Relaxed structures: NbMoAl10

In NbMoAl10, every Al atom was replaced by Co or Ga. Each began in the structure of NbMoAl10, and the atoms and the lattice relaxed within its symmetry.

NbMoGa10 (R-3), held on the lattice of NbMoAl10, relaxed in PBEsol (Quantum ESPRESSO):
{"group": "R-3", "cell": {"a": 4.96, "c": 26.296}, "sites": [["Ga", "6c", 0, 0, 0.1716], ["Ga", "6c", 0, 0, 0.3285], ["Ga", "18f", 0.0018, 0.3527, 0.2489], ["Mo", "3b", 0, 0, 0.5], ["Nb", "3a", 0, 0, 0]]}
